Monoclinic InGa2AsSb2 from first principles

The starting structure is that of GaSb (F-43m), with 1/3 of the Ga replaced by In and 1/3 of the Sb replaced by As in one ordered arrangement.

How was it computed?
PBEsol: plane-wave DFT (VASP), gave the structure
MACE-MPA-0+D3(BJ): machine-learned potential, relaxed for itself

Computing times, on virtual CPUs of a shared server
Method | k-points | One run
PBEsol (VASP) | 6×6×6 | 4.8 min on 6 CPUs
MACE-MPA-0+D3(BJ) | n/a | under 1 s on 1 CPU
One run is the wall time to compute the 12-atom cell from scratch, at fixed geometry with those k-points, plus any analysis of its bands, orbitals and charges, which differs between methods.

What does the calculation predict?
Property | PBEsol | MACE-MPA-0+D3(BJ)
Formation energy (eV/atom) | −0.125 | −0.114
Volume per atom (Å³) | 28.41 | 28.60
Bulk modulus (GPa) | n/a | 51

It has no band gap in PBEsol.

What is known of its stability?
At 0 K, MACE-MPA-0+D3(BJ) finds no imaginary vibration in a supercell of 24 atoms.

Where are the atoms?
data_InGa2AsSb2
_symmetry_space_group_name_H-M 'Cm'
_symmetry_Int_Tables_number 8
_cell_length_a 14.336
_cell_length_b 4.315
_cell_length_c 12.18
_cell_angle_alpha 90
_cell_angle_beta 115.18
_cell_angle_gamma 90
loop_
_atom_site_label
_atom_site_fract_x
_atom_site_fract_y
_atom_site_fract_z
Ga1 0.9916 0 0.0052
Ga2 0.6772 0 0.3387
Ga3 0.3315 0 0.656
Ga4 0.3352 0 0.1573
As1 0.8256 0 0.5424
As2 0.8411 0 0.0538
In1 0.9881 0 0.4958
In2 0.6756 0 0.8491
Sb1 0.1712 0 0.2073
Sb2 0.1707 0 0.7059
Sb3 0.4907 0 0.8767
Sb4 0.5014 0 0.3618

In has 1 As at 2.61 to 2.62 and 3 Sb at 2.76 to 2.81 Å.